Relaxed structures: TaSnSSe3

In TaSnSSe3, every Sn atom was replaced by V or Mo. Each began in the structure of TaSnSSe3, and the atoms and the lattice relaxed within its symmetry.

TaSnSSe3 (P3m1), relaxed in rev-vdW-DF2 (VASP):
{"group": "P3m1", "cell": {"a": 3.64, "c": 12.224}, "sites": [["S", "1a", 0, 0, 0.3775], ["Se", "1a", 0, 0, 0.8659], ["Se", "1c", "2/3", "1/3", 0.1394], ["Se", "1c", "2/3", "1/3", 0.6229], ["Sn", "1b", "1/3", "2/3", 0.0029], ["Ta", "1b", "1/3", "2/3", 0.4914]]}

TaSnSSe3 (P3m1), relaxed in r2SCAN+rVV10 (VASP):
{"group": "P3m1", "cell": {"a": 3.638, "c": 12.347}, "sites": [["S", "1a", 0, 0, 0.3795], ["Se", "1a", 0, 0, 0.8702], ["Se", "1c", "2/3", "1/3", 0.1358], ["Se", "1c", "2/3", "1/3", 0.6199], ["Sn", "1b", "1/3", "2/3", 0.0032], ["Ta", "1b", "1/3", "2/3", 0.4913]]}

TaVSSe3 (P3m1), spin-polarized, relaxed in r2SCAN+rVV10 (VASP):
{"group": "P3m1", "cell": {"a": 3.43, "c": 12.253}, "sites": [["S", "1a", 0, 0, 0.3706], ["Se", "1a", 0, 0, 0.8791], ["Se", "1c", "2/3", "1/3", 0.1277], ["Se", "1c", "2/3", "1/3", 0.6279], ["Ta", "1b", "1/3", "2/3", 0.4911], ["V", "1b", "1/3", "2/3", 0.0035]]}

TaMoSSe3 (P3m1), unstable to distortion according to a learned potential, relaxed in rev-vdW-DF2 (VASP):
{"group": "P3m1", "cell": {"a": 3.361, "c": 12.462}, "sites": [["Mo", "1b", "1/3", "2/3", 0.0043], ["S", "1a", 0, 0, 0.368], ["Se", "1a", 0, 0, 0.8696], ["Se", "1c", "2/3", "1/3", 0.1389], ["Se", "1c", "2/3", "1/3", 0.6288], ["Ta", "1b", "1/3", "2/3", 0.4904]]}

TaMoSSe3 (P3m1), unstable to distortion according to a learned potential, relaxed in r2SCAN+rVV10 (VASP):
{"group": "P3m1", "cell": {"a": 3.384, "c": 12.529}, "sites": [["Mo", "1b", "1/3", "2/3", 0.004], ["S", "1a", 0, 0, 0.3712], ["Se", "1a", 0, 0, 0.8725], ["Se", "1c", "2/3", "1/3", 0.1354], ["Se", "1c", "2/3", "1/3", 0.626], ["Ta", "1b", "1/3", "2/3", 0.4909]]}

TaVSSe3 (P3m1), held on the lattice of TaSnSSe3, spin-polarized, relaxed in rev-vdW-DF2 (VASP):
{"group": "P3m1", "cell": {"a": 3.64, "c": 12.224}, "sites": [["S", "1a", 0, 0, 0.3778], ["Se", "1a", 0, 0, 0.883], ["Se", "1c", "2/3", "1/3", 0.1207], ["Se", "1c", "2/3", "1/3", 0.6244], ["Ta", "1b", "1/3", "2/3", 0.4921], ["V", "1b", "1/3", "2/3", 0.0019]]}

TaVSSe3 (P3m1), held on the lattice of TaSnSSe3, spin-polarized, relaxed in r2SCAN+rVV10 (VASP):
{"group": "P3m1", "cell": {"a": 3.638, "c": 12.347}, "sites": [["S", "1a", 0, 0, 0.3798], ["Se", "1a", 0, 0, 0.8847], ["Se", "1c", "2/3", "1/3", 0.1199], ["Se", "1c", "2/3", "1/3", 0.6214], ["Ta", "1b", "1/3", "2/3", 0.4919], ["V", "1b", "1/3", "2/3", 0.0023]]}
